Relaxed structures: Ga2TeSe

In Ga2TeSe, one Te atom in 8 was replaced by As, Sb or Bi. All runs used one cell of 32 atoms, in which the atoms and the lattice relaxed.

Ga2TeSe (P-6m2), relaxed in PBE+D3(BJ) (GPAW):
{"group": "P-6m2", "cell": {"a": 3.935, "c": 16.43}, "sites": [["Ga", "2g", 0, 0, 0.0748], ["Ga", "2i", "2/3", "1/3", 0.4258], ["Se", "2i", "2/3", "1/3", 0.1423], ["Te", "2g", 0, 0, 0.3438]]}

Ga2TeSe (P-6m2), relaxed in r2SCAN+rVV10 (VASP):
{"group": "P-6m2", "cell": {"a": 3.924, "c": 16.621}, "sites": [["Ga", "2g", 0, 0, 0.0733], ["Ga", "2h", "1/3", "2/3", 0.4272], ["Se", "2h", "1/3", "2/3", 0.1384], ["Te", "2g", 0, 0, 0.3473]]}

As substituting for Te in Ga2TeSe (P-6m2), 1 in 8, spin-polarized, relaxed in PBE+D3(BJ) (GPAW):
{"group": "P3m1", "cell": {"a": 7.858, "c": 16.12}, "sites": [["As", "1a", 0, 0, 0.3415], ["Ga", "1a", 0, 0, 0.0784], ["Ga", "1a", 0, 0, 0.9257], ["Ga", "1c", "2/3", "1/3", 0.423], ["Ga", "1c", "2/3", "1/3", 0.5743], ["Ga", "3d", 0.0002, 0.5001, 0.9255], ["Ga", "3d", 0.0004, 0.5002, 0.0782], ["Ga", "3d", 0.1534, 0.3067, 0.4199], ["Ga", "3d", 0.1652, 0.3304, 0.5718], ["Se", "1c", "2/3", "1/3", 0.1464], ["Se", "1c", "2/3", "1/3", 0.8566], ["Se", "3d", 0.1665, 0.3329, 0.147], ["Se", "3d", 0.1666, 0.3332, 0.8566], ["Te", "1a", 0, 0, 0.6585], ["Te", "3d", 0.002, 0.501, 0.6556], ["Te", "3d", 0.0031, 0.5016, 0.3439]]}

Sb substituting for Te in Ga2TeSe (P-6m2), 1 in 8, spin-polarized, relaxed in PBE+D3(BJ) (GPAW):
{"group": "P3m1", "cell": {"a": 7.869, "c": 16.261}, "sites": [["Ga", "1a", 0, 0, 0.0761], ["Ga", "1a", 0, 0, 0.9248], ["Ga", "1c", "2/3", "1/3", 0.4246], ["Ga", "1c", "2/3", "1/3", 0.5749], ["Ga", "3d", 0.1569, 0.3138, 0.4242], ["Ga", "3d", 0.1656, 0.3312, 0.5744], ["Ga", "3d", 0.5, 0, 0.9248], ["Ga", "3d", 0.5001, 0.0001, 0.0761], ["Sb", "1a", 0, 0, 0.3312], ["Se", "1c", "2/3", "1/3", 0.1442], ["Se", "1c", "2/3", "1/3", 0.8566], ["Se", "3d", 0.1667, 0.3333, 0.144], ["Se", "3d", 0.1667, 0.3334, 0.8567], ["Te", "1a", 0, 0, 0.6594], ["Te", "3d", 0.0007, 0.5003, 0.6568], ["Te", "3d", 0.0041, 0.502, 0.3458]]}

Bi substituting for Te in Ga2TeSe (P-6m2), 1 in 8, spin-polarized, relaxed in PBE+D3(BJ) (GPAW) (doubtful):
{"group": "P3m1", "cell": {"a": 7.839, "c": 16.506}, "sites": [["Bi", "1a", 0, 0, 0.3247], ["Ga", "1a", 0, 0, 0.0729], ["Ga", "1a", 0, 0, 0.9241], ["Ga", "1c", "2/3", "1/3", 0.4271], ["Ga", "1c", "2/3", "1/3", 0.5751], ["Ga", "3d", 0.1572, 0.3143, 0.4285], ["Ga", "3d", 0.1654, 0.3308, 0.5762], ["Ga", "3d", 0.5003, 0.0006, 0.9246], ["Ga", "3d", 0.5006, 0.0013, 0.0734], ["Se", "1c", "2/3", "1/3", 0.1422], ["Se", "1c", "2/3", "1/3", 0.8566], ["Se", "3d", 0.1669, 0.3337, 0.1407], ["Se", "3d", 0.1669, 0.3338, 0.857], ["Te", "1a", 0, 0, 0.6607], ["Te", "3d", 0.0042, 0.5021, 0.3478], ["Te", "3d", 0.5001, 0.0002, 0.6573]]}

Bi substituting for Te in Ga2TeSe (P-6m2), 1 in 8, spin-polarized, relaxed in r2SCAN+rVV10 (VASP):
{"group": "P3m1", "cell": {"a": 7.799, "c": 16.794}, "sites": [["Bi", "1a", 0, 0, 0.3292], ["Ga", "1a", 0, 0, 0.0711], ["Ga", "1a", 0, 0, 0.926], ["Ga", "1c", "2/3", "1/3", 0.4298], ["Ga", "1c", "2/3", "1/3", 0.574], ["Ga", "3d", 0.1589, 0.3177, 0.4309], ["Ga", "3d", 0.1659, 0.3318, 0.5746], ["Ga", "3d", 0.5002, 0.0004, 0.9262], ["Ga", "3d", 0.5003, 0.0007, 0.0713], ["Se", "1c", "2/3", "1/3", 0.1372], ["Se", "1c", "2/3", "1/3", 0.8608], ["Se", "3d", 0.1668, 0.3336, 0.8611], ["Se", "3d", 0.1669, 0.3337, 0.1364], ["Te", "1a", 0, 0, 0.656], ["Te", "3d", 0.0028, 0.5014, 0.3511], ["Te", "3d", 0.5001, 0.0002, 0.6538]]}
